Relaxed structures: Ba2HfNbO6

In Ba2HfNbO6 at 8 GPa, every Nb atom was replaced by Sn or Pb. Each began in the structure of Ba2HfNbO6, and the atoms and the lattice relaxed at 8 GPa within its symmetry.

Ba2HfNbO6 (P4/mmm), at 8 GPa, relaxed in PBEsol (Quantum ESPRESSO):
{"group": "P4/mmm", "cell": {"a": 4.061, "c": 8.132}, "sites": [["Ba", "2h", 0.5, 0.5, 0.248], ["Hf", "1b", 0, 0, 0.5], ["Nb", "1a", 0, 0, 0], ["O", "2e", 0, 0.5, 0.5], ["O", "2f", 0, 0.5, 0], ["O", "2g", 0, 0, 0.2465]]}

Ba2HfPbO6 (P4/mmm), at 8 GPa, relaxed in PBEsol (Quantum ESPRESSO):
{"group": "P4/mmm", "cell": {"a": 4.149, "c": 8.273}, "sites": [["Ba", "2h", 0.5, 0.5, 0.2519], ["Hf", "1b", 0, 0, 0.5], ["O", "2e", 0, 0.5, 0.5], ["O", "2f", 0, 0.5, 0], ["O", "2g", 0, 0, 0.256], ["Pb", "1a", 0, 0, 0]]}
